Crystal record: Pt2IBr3 (P1)

Pt2IBr3 was derived from PtI2 (P21/c) by replacing 75% of the I by Br in an ordered pattern.

How was it computed?
We optimised the atoms and lattice with plane-wave r2SCAN in our DFT code. We then ran the hybrid HSE06 (VASP) on the result. For comparison we relaxed it with PBEsol (our DFT code).

Computing times, on virtual CPUs of a shared AMD EPYC server
Method | k-points | One run
r2SCAN (our DFT code) | 4×3×4 | 2.8 min on 1 CPU
PBEsol (our DFT code) | 4×3×4 | 1.8 min on 1 CPU
MGGAC (VASP) | 4×3×4 | not given
r2SCAN+SOC (our DFT code) | 4×3×4 | 4.4 min on 4 CPUs
HSE06 (VASP) | 2×2×2 | not given
One run is the wall time to compute the 12-atom cell from scratch, at fixed geometry with those k-points, plus any analysis of its bands, orbitals and charges, which differs between methods.

Spin-orbit coupling is left out of the properties listed below, though the crystal holds I and Pt. The formation energy's elemental references include the Br2 molecule and the I2 molecule.

Where are the atoms?
The crystal is triclinic (P1). Its primitive cell in extended XYZ format, in Å:
12
Lattice="6.3496 0.0298 0.0322 0.0343 8.7777 0.0762 -1.4715 0.0524 6.5778" pbc="T T T"
Br -0.274 0.546 1.719
Br 5.272 8.288 4.851
Br -1.059 3.941 5.189
Br 1.747 6.102 4.942
Br 3.156 2.728 1.72
Br 2.493 7.158 1.645
I 5.921 5.035 1.733
I 2.353 1.639 4.991
Pt 1.469 5.577 0.067
Pt 4.901 3.275 0.099
Pt 4.209 1.152 3.269
Pt 0.758 7.666 3.315

What does the calculation predict?
Property | Method and value
Band gap (eV) | r2SCAN gives 1.44, HSE06 gives 2.33, PBEsol gives 1.13
Formation energy (eV/atom) | r2SCAN gives −0.411, PBEsol gives −0.341
Volume per atom (Å³) | r2SCAN gives 30.58, PBEsol gives 28.77
Mean static permittivity | r2SCAN gives 6.7

In r2SCAN the gap is indirect; the valence edge is mainly Pt d and I p; the conduction edge is mainly Pt d and Br p. The machine-learned potential PET-OMat-S disagrees on the volume per atom, giving 35.40 Å³.

What is known of its stability?
At 0 K, r2SCAN finds no imaginary vibration at the zone centre. Its r2SCAN energy of mixing from PtI2 and PtBr2 in the P21/c structure is +5 meV/atom.